Trigonal Co4Ga3Ge from first principles

Co4Ga3Ge was built from Co4Ga3Sn (R-3m) by replacing Sn by Ge.

How was it computed?
Structure relaxed by r2SCAN in our DFT code. Relaxed separately: the hybrid HSE06 (our DFT code), PBEsol (our DFT code) and the machine-learned potential MACE-MPA-0.

Computing times, on virtual CPUs of a shared AMD EPYC server
Method | k-points | One run
r2SCAN (our DFT code) | 12×12×12 | 1.9 min on 2 CPUs
PBEsol (our DFT code) | 12×12×12 | 2.2 min on 1 CPU
MVS (VASP) | 12×12×12 | not given
r2SCAN (our DFT code, second run) | 12×12×12 | 76 s on 2 CPUs
HSE06 (our DFT code) | 10×10×10 | 2.2 min on 16 CPUs
MACE-MPA-0 | n/a | under 1 s on 1 CPU
PBEsol+DMFT (w2dynamics) | 10×10×10 | not given
One run is the wall time to compute the 8-atom cell from scratch, at fixed geometry with those k-points, plus any analysis of its bands, orbitals and charges, which differs between methods. DMFT's k-points and times are for primitive cells, which can have fewer atoms, and one run covers its bands and all the iterations of its loop.

r2SCAN tends to overstate a metal's moments. HSE06 tends to make a metal's bands too wide and its moments too large, so a GGA is often nearer to measurement. The density of states is a broadened average over interpolated bands, and can be 20% or more from the value at the Fermi level itself. Bulk Co4Ga3Ge was computed with parallel spins. At its relaxed geometry under PBEsol, one antiparallel start ends within 15 meV per magnetic atom, so the true order is left open. That test may not hold for r2SCAN, which finds much larger moments.

Where are the atoms?
Trigonal, R-3m (No. 166, hexagonal axes), with a = 4.042 Å, c = 19.798 Å
Co 6c (0, 0, 0.1273), 6c (0, 0, 0.3775)
Ga 3a (0, 0, 0), 6c (0, 0, 0.2527)
Ge 3b (0, 0, 1/2)

What is known of its stability?
At 0 K, PBEsol finds no imaginary vibration at the zone centre.

What does the calculation predict?
Property | r2SCAN | HSE06 | PBEsol | MACE-MPA-0
Formation energy (eV/atom) | −0.140 | n/a | −0.286 | −0.246
Spin moment per atom (μB) | 0.29 | 0.40 | 0.21 | n/a
Volume per atom (Å³) | 11.67 | n/a | 11.54 | 11.93
Bulk modulus (GPa) | 189 | n/a | 195 | 180
Density of states at E_F (states/eV per atom) | 0.37 | 0.29 | 0.51 | n/a
Shear modulus (GPa) | 81 | n/a | 73 | 64

It has no band gap in r2SCAN, and the states at the Fermi level are mainly Co d. It has none in HSE06 either. The hybrid HISS in our DFT code has no result, as it relaxes the parent to another structure. Dynamical mean-field theory (PBEsol+DMFT in w2dynamics; U = 7.3 eV and J = 0.88 eV on Co d) describes the paramagnet at 600 K. Such results depend on U and J. The paramagnet is a Fermi liquid. It has a mass enhancement of 1.6 and no large unscreened d moment.